TiIrSi2 (Pmc21)

The starting structure is that of TiSi (Pnma), with half of the Ti replaced by Ir in one ordered arrangement.

How was it computed?
We optimised the atoms and lattice with plane-wave PBE in GPAW, keeping the symmetry. For comparison we relaxed it with the machine-learned potential MACE-MPA-0.

Computing times, on virtual CPUs of a shared server
Method | k-points | One run
PBE (GPAW) | 9×8×6 | 3 min on 6 CPUs
MACE-MPA-0 | n/a | under 1 s on 1 CPU
One run is the wall time to compute the 8-atom cell from scratch, at fixed geometry with those k-points, plus any analysis of its bands, orbitals and charges, which differs between methods.

The density of states is a broadened average over interpolated bands, and can be 20% or more from the value at the Fermi level itself. A review of the runs doubts the density of states from PBE (GPAW), as the k-mesh, or the interpolation on it, may be too coarse.

What does the calculation predict?
Property | Method and value
Formation energy (eV/atom) | PBE gives −0.513, MACE-MPA-0 gives −0.528
Volume per atom (Å³) | PBE gives 14.37, MACE-MPA-0 gives 13.96
Bulk modulus (GPa) | MACE-MPA-0 gives 166
Density of states at E_F (states/eV per atom) | PBE gives 0.63

It has no band gap in PBE, and the states at the Fermi level are mainly Ti d and Ir d.

What is known of its stability?
At 0 K, MACE-MPA-0 finds a vibration that is very soft or unstable.

Where are the atoms?
data_TiIrSi2
_symmetry_space_group_name_H-M 'Pmc21'
_symmetry_Int_Tables_number 26
_cell_length_a 3.862
_cell_length_b 4.677
_cell_length_c 6.365
_cell_angle_alpha 90
_cell_angle_beta 90
_cell_angle_gamma 90
loop_
_atom_site_label
_atom_site_fract_x
_atom_site_fract_y
_atom_site_fract_z
Si1 0 0.378 0.0422
Si2 0.5 0.0846 0.955
Ti1 0.5 0.3949 0.3181
Ir1 0 0.1431 0.6847